Relaxed structures: CdZnS2

Superlattices of CdZnS2 and HgZnS2 were built with (0001) interfaces. Each has n planes of Cd and then n of Hg, and n was varied. Indices refer to the conventional cell of the ordered crystal (P3m1). Each stands free: its atoms and lattice relaxed, so the two kinds of layer share one in-plane lattice. The two pure crystals are given unstrained, in the same structure.

CdHgZn2S4 (P3m1), 2 + 2 superlattice, relaxed in PBEsol (GPAW):
{"group": "P3m1", "cell": {"a": 3.94, "c": 26.209}, "sites": [["Cd", "1a", 0, 0, 0.749], ["Cd", "1a", 0, 0, 0.9974], ["Hg", "1a", 0, 0, 0.246], ["Hg", "1a", 0, 0, 0.4976], ["S", "1a", 0, 0, 0.1501], ["S", "1a", 0, 0, 0.4016], ["S", "1a", 0, 0, 0.6535], ["S", "1a", 0, 0, 0.9019], ["S", "1b", "1/3", "2/3", 0.0354], ["S", "1b", "1/3", "2/3", 0.2871], ["S", "1b", "1/3", "2/3", 0.5386], ["S", "1b", "1/3", "2/3", 0.7869], ["Zn", "1b", "1/3", "2/3", 0.1236], ["Zn", "1b", "1/3", "2/3", 0.3754], ["Zn", "1b", "1/3", "2/3", 0.6268], ["Zn", "1b", "1/3", "2/3", 0.8751]]}
